Relaxed structures: Ti2Cr

Films of Ti2Cr with (101) faces were cut to different thicknesses. Each has the bulk's composition, and bare surfaces. The in-plane lattice was held at the bulk's, and all atoms relaxed.

Ti2Cr (I4/mmm), relaxed in r2SCAN+rVV10:
{"group": "I4/mmm", "cell": {"a": 3.064, "c": 9.57}, "sites": [["Cr", "2a", 0, 0, 0], ["Ti", "4e", 0, 0, 0.3534]]}

The (101) surface of Ti2Cr (I4/mmm), 5.8 Å film, relaxed in r2SCAN:
6
Lattice="5.274 0.0053 0 -0.8971 2.9371 0 0 0 17.9281" pbc="T T F"
Ti 4.349 1.328 6.63
Cr 0.92 0.281 7.642
Ti 2.26 2.296 8.398
Ti 4.818 1.472 9.53
Cr 1.781 0.544 10.286
Ti 2.729 2.439 11.298

The (101) surface of Ti2Cr (I4/mmm), 5.8 Å film, relaxed in PBEsol:
6
Lattice="5.2002 -0.0005 0 -0.8877 2.9065 0 0 0 17.9281" pbc="T T F"
Ti 4.257 1.3 6.652
Cr 0.886 0.271 7.669
Ti 2.25 2.276 8.392
Ti 4.725 1.443 9.536
Cr 1.776 0.543 10.259
Ti 2.718 2.419 11.276

The (101) surface of Ti2Cr (I4/mmm), 5.8 Å film, relaxed in r2SCAN+rVV10:
6
Lattice="5.2527 0.0025 0 -0.895 2.9303 0 0 0 17.9281" pbc="T T F"
Ti 4.324 1.321 6.628
Cr 0.917 0.28 7.64
Ti 2.25 2.289 8.398
Ti 4.797 1.465 9.53
Cr 1.772 0.541 10.288
Ti 2.724 2.434 11.3

The (101) surface of Ti2Cr (I4/mmm), 8.7 Å film, relaxed in r2SCAN:
9
Lattice="5.274 0.0053 0 -0.8971 2.9371 0 0 0 20.8216" pbc="T T F"
Ti 4.458 1.362 6.6
Cr 1.158 0.354 7.51
Ti 2.361 2.327 8.444
Ti -0.299 1.514 9.46
Cr 1.801 0.55 10.411
Ti 3.003 2.523 11.361
Ti 0.343 1.71 12.378
Cr 2.444 0.746 13.312
Ti 3.52 2.681 14.222

The (101) surface of Ti2Cr (I4/mmm), 8.7 Å film, relaxed in PBEsol:
9
Lattice="5.2002 -0.0005 0 -0.8877 2.9065 0 0 0 20.8216" pbc="T T F"
Ti 4.375 1.336 6.641
Cr 1.107 0.338 7.575
Ti 2.343 2.305 8.436
Ti -0.309 1.494 9.478
Cr 1.775 0.542 10.411
Ti 2.971 2.496 11.343
Ti 0.318 1.686 12.386
Cr 2.442 0.746 13.247
Ti 3.487 2.654 14.181

The (101) surface of Ti2Cr (I4/mmm), 8.7 Å film, relaxed in r2SCAN+rVV10:
9
Lattice="5.2527 0.0025 0 -0.895 2.9303 0 0 0 20.8216" pbc="T T F"
Ti 4.432 1.354 6.603
Cr 1.159 0.354 7.509
Ti 2.354 2.321 8.448
Ti -0.302 1.51 9.463
Cr 1.793 0.548 10.411
Ti 2.993 2.516 11.359
Ti 0.337 1.705 12.373
Cr 2.427 0.741 13.312
Ti 3.512 2.674 14.219

The (101) surface of Ti2Cr (I4/mmm), 11.6 Å film, relaxed in r2SCAN:
12
Lattice="5.274 0.0053 0 -0.8971 2.9371 0 0 0 23.7152" pbc="T T F"
Ti 4.475 1.367 6.585
Cr 1.191 0.364 7.483
Ti 2.392 2.336 8.432
Ti -0.262 1.526 9.418
Cr 1.832 0.559 10.357
Ti 3.072 2.544 11.378
Ti 0.532 1.768 12.337
Cr 2.67 0.815 13.359
Ti 3.866 2.786 14.298
Ti 1.212 1.976 15.283
Cr 3.31 1.011 16.232
Ti 0.026 0.008 17.13

The (101) surface of Ti2Cr (I4/mmm), 11.6 Å film, relaxed in PBEsol:
12
Lattice="5.2002 -0.0005 0 -0.8877 2.9065 0 0 0 23.7152" pbc="T T F"
Ti 4.368 1.334 6.631
Cr 1.119 0.342 7.551
Ti 2.352 2.307 8.446
Ti -0.294 1.499 9.453
Cr 1.826 0.558 10.37
Ti 3.045 2.519 11.382
Ti 0.505 1.743 12.333
Cr 2.611 0.798 13.345
Ti 3.843 2.763 14.262
Ti 1.198 1.955 15.269
Cr 3.318 1.014 16.164
Ti 0.069 0.021 17.084

The (101) surface of Ti2Cr (I4/mmm), 11.6 Å film, relaxed in r2SCAN+rVV10:
12
Lattice="5.2527 0.0025 0 -0.895 2.9303 0 0 0 23.7152" pbc="T T F"
Ti 4.444 1.357 6.595
Cr 1.189 0.363 7.488
Ti 2.38 2.329 8.443
Ti -0.268 1.52 9.424
Cr 1.819 0.556 10.361
Ti 3.064 2.538 11.38
Ti 0.524 1.762 12.335
Cr 2.663 0.813 13.354
Ti 3.856 2.78 14.291
Ti 1.207 1.971 15.273
Cr 3.293 1.006 16.227
Ti 0.038 0.012 17.121

The (101) surface of Ti2Cr (I4/mmm), 14.5 Å film, relaxed in r2SCAN:
15
Lattice="5.274 0.0053 0 -0.8971 2.9371 0 0 0 26.6087" pbc="T T F"
Ti 4.337 1.325 6.594
Cr 1.069 0.326 7.482
Ti 2.26 2.296 8.448
Ti -0.391 1.486 9.413
Cr 1.724 0.527 10.363
Ti 3.041 2.534 11.419
Ti 0.489 1.755 12.254
Cr 2.701 0.825 13.304
Ti 4.016 2.832 14.355
Ti 1.464 2.053 15.189
Cr 3.677 1.123 16.246
Ti 0.519 0.159 17.196
Ti 2.245 2.291 18.161
Cr 4.333 1.323 19.126
Ti 1.065 0.325 20.014

The (101) surface of Ti2Cr (I4/mmm), 14.5 Å film, relaxed in PBEsol:
15
Lattice="5.2002 -0.0005 0 -0.8877 2.9065 0 0 0 26.6087" pbc="T T F"
Ti 4.232 1.292 6.656
Cr 0.999 0.305 7.57
Ti 2.22 2.267 8.477
Ti -0.423 1.46 9.456
Cr 1.698 0.519 10.405
Ti 3.006 2.507 11.437
Ti 0.457 1.728 12.273
Cr 2.662 0.813 13.304
Ti 3.98 2.804 14.335
Ti 1.431 2.026 15.171
Cr 3.626 1.108 16.204
Ti 0.547 0.167 17.153
Ti 2.216 2.266 18.131
Cr 4.326 1.321 19.038
Ti 1.093 0.334 19.952

The (101) surface of Ti2Cr (I4/mmm), 14.5 Å film, relaxed in r2SCAN+rVV10:
15
Lattice="5.2527 0.0025 0 -0.895 2.9303 0 0 0 26.6087" pbc="T T F"
Ti 4.309 1.316 6.602
Cr 1.066 0.325 7.491
Ti 2.251 2.289 8.457
Ti -0.394 1.482 9.42
Cr 1.716 0.524 10.369
Ti 3.029 2.527 11.421
Ti 0.482 1.749 12.258
Cr 2.69 0.821 13.304
Ti 4.002 2.824 14.35
Ti 1.455 2.046 15.188
Cr 3.663 1.119 16.24
Ti 0.52 0.159 17.189
Ti 2.233 2.284 18.151
Cr 4.313 1.317 19.118
Ti 1.07 0.327 20.007
